Relaxed structures: TiW2

In TiW2, every Ti atom was replaced by Nb, Mo or Ta. Each began in the structure of TiW2, and the atoms and the lattice relaxed within its symmetry.

TiW2 (P-3m1), relaxed in PBE (VASP):
{"group": "P-3m1", "cell": {"a": 4.486, "c": 2.775}, "sites": [["Ti", "1a", 0, 0, 0], ["W", "2d", "1/3", "2/3", 0.6501]]}

MoW2 (P-3m1), held on the lattice of TiW2, relaxed in PBE (VASP):
{"group": "P-3m1", "cell": {"a": 4.486, "c": 2.775}, "sites": [["Mo", "1a", 0, 0, 0], ["W", "2d", "1/3", "2/3", 0.6684]]}
